Relaxed structures: WMoN2

Films of WMoN2 with (11-20) faces were cut to different thicknesses. Each has the bulk's composition, and bare surfaces. The in-plane lattice was held at the bulk's, and all atoms relaxed.

The (11-20) surface of WMoN2 (P3m1), 4.4 Å film, relaxed in PBEsol:
12
Lattice="6.3111 0 0 0 5.0299 0 0 0 15.9075" pbc="T T F"
N 6.126 0.839 6.373
N 2.987 4.206 6.42
W 4.257 0.716 6.74
Mo 1.077 4.329 6.769
Mo 0.846 1.616 7.954
N 2.852 1.697 7.954
N 6.008 3.307 7.954
W 4.003 3.379 7.954
Mo 1.077 4.329 9.139
W 4.257 0.716 9.168
N 6.126 0.839 9.534
N 2.987 4.206 9.487
